Magnetic moments of Fe4TiSnO8 (I-4m2)

The starting structure is that of Ni4TiGeO8 (F-43m), with Ni replaced by Fe, and Ge replaced by Sn.

VASP relaxed the atoms and the lattice in PBE+U, with PBE PAW potentials (O, Ti_pv, Fe_pv, Sn_d), a 520 eV cutoff, Gaussian smearing of 0.05 eV, U = 5.3 eV on Fe d and 5×5×5 k-points along the computed cell's own vectors. r2SCAN was run once at that geometry, with no U, from the same starting spins. The spins are collinear and spin–orbit coupling is left out, so no moment has an orbital part. An atom's moment is the part within a sphere round it, so the atoms' moments needn't add up to the cell's. In a test, such moments on V to Ni lay typically 0.2 to 0.4 μB from measured ordered moments. In a test, a search of spin orders like the one below ended with antiparallel spins for three in four known antiferromagnets, and with parallel ones for seven in eight ferromagnets.

Computing times, on virtual CPUs of a shared Intel Xeon server
Method | k-points | Work | Runs | Total CPU time
PBE+U (VASP) | 5×5×5 | 1 cell of 14 atoms, relaxed | 9 | 6.1 h
r2SCAN (VASP) | 5×5×5 | 1 cell of 14 atoms, fixed geometry | 1 | 2.9 h
A total includes any relaxation, mostly from another method's geometry, and further runs for band edges, spin states, other properties or references, whose cells and meshes can differ.

The PBE+U formation energy is against the pure elements, each relaxed by the same method but with no U on Fe. It includes the fitted corrections of Wang et al. (2021) that the Materials Project uses: −0.687 eV for each O and −2.256 eV for each Fe. In a test on known compounds, such values lay typically 0.05 eV per atom from measured enthalpies, and over 0.18 in one case of ten. It doesn't show whether the crystal is stable against other compounds.

Property | Method and value
Net spin moment of the 14-atom cell | PBE+U gives 0.00 μB, r2SCAN gives 0.00 μB
Formation energy | PBE+U gives −2.057 eV/atom
Volume | PBE+U gives 11.93 Å³ per atom

In PBE+U the state given has antiparallel spins that cancel, and a gap at the computed k-points. Its spins started with sizes of 5 μB on Fe. The crystal was first relaxed from a start with parallel spins, and two other patterns of signs were then tried at that geometry. The lower lay 9 meV per atom of Fe below the first state, so it was relaxed in its turn and is the one given. The first had parallel spins, with a net moment of 16.00 μB for this cell. So small a difference leaves the true order open. The relaxation kept the symmetry of the atoms and their starting spins. Any distortions of under 0.02 Å were then averaged out. The crystal started in the space group F-43m and ended in I-4m2. That change may belong to this one state at 0 K, and need not be seen in a sample.

The crystal is tetragonal (I-4m2). Its 14-atom cell in JSON:
{"lattice_angstrom": [[0.0, 4.4026, 4.4026], [4.3096, 0.0, 4.4026], [4.3096, 4.4026, 0.0]], "species": ["O", "O", "O", "O", "O", "O", "O", "O", "Ti", "Fe", "Fe", "Fe", "Fe", "Sn"], "fractional": [[0.6315, 0.1241, 0.1241], [0.1203, 0.1241, 0.1241], [0.1241, 0.6315, 0.1203], [0.1241, 0.1203, 0.6315], [0.1443, 0.6177, 0.6177], [0.6204, 0.6177, 0.6177], [0.6177, 0.1443, 0.6204], [0.6177, 0.6204, 0.1443], [0.0, 0.0, 0.0], [0.8777, 0.3734, 0.3734], [0.3755, 0.3734, 0.3734], [0.3734, 0.8777, 0.3755], [0.3734, 0.3755, 0.8777], [0.75, 0.75, 0.75]]}

Spin moments in μB, in the same order of atoms:
PBE+U: −0.01 −0.01 0.01 0.01 −0.02 −0.02 0.02 0.02 0.00 3.73 3.73 −3.73 −3.73 0.00
r2SCAN: −0.02 −0.02 0.02 0.02 −0.04 −0.04 0.04 0.04 0.00 3.63 3.63 −3.63 −3.63 0.00